Relaxed structures: AlGa3As4

Films of AlGa3As4 with (010) faces were cut to different thicknesses. Each has the bulk's composition, and bare surfaces. Indices refer to the conventional cell of the ordered crystal (Cm). On the hexagonal axes of the simpler crystal in which Al and Ga aren't told apart, (010) is of the type {11-20}. The in-plane lattice was held at the bulk's, and all atoms relaxed.

The (010) surface of AlGa3As4 (Cm), 6.0 Å film, relaxed in LDA (GPAW):
24
Lattice="13.0858 -0.0001 0 -0.0019 6.8733 0 0 0 16.973" pbc="T T F"
As 4.12 1.302 6.286
As 10.661 1.289 6.28
As 0.853 5.568 6.283
As 7.387 5.59 6.286
Ga 6.392 0.809 6.893
Al 12.934 0.788 6.894
Ga 3.116 6.078 6.888
Ga 9.66 6.07 6.891
Ga 3.417 2.184 8.486
Ga 9.966 2.164 8.486
As 0.922 2.31 8.486
As 7.477 2.33 8.486
As 10.743 4.545 8.486
As 4.202 4.56 8.486
Ga 0.146 4.695 8.486
Al 6.697 4.7 8.486
Ga 6.392 0.809 10.08
Al 12.934 0.788 10.079
Ga 3.116 6.078 10.085
Ga 9.66 6.07 10.082
As 4.12 1.302 10.687
As 10.661 1.289 10.693
As 0.853 5.568 10.69
As 7.387 5.59 10.687
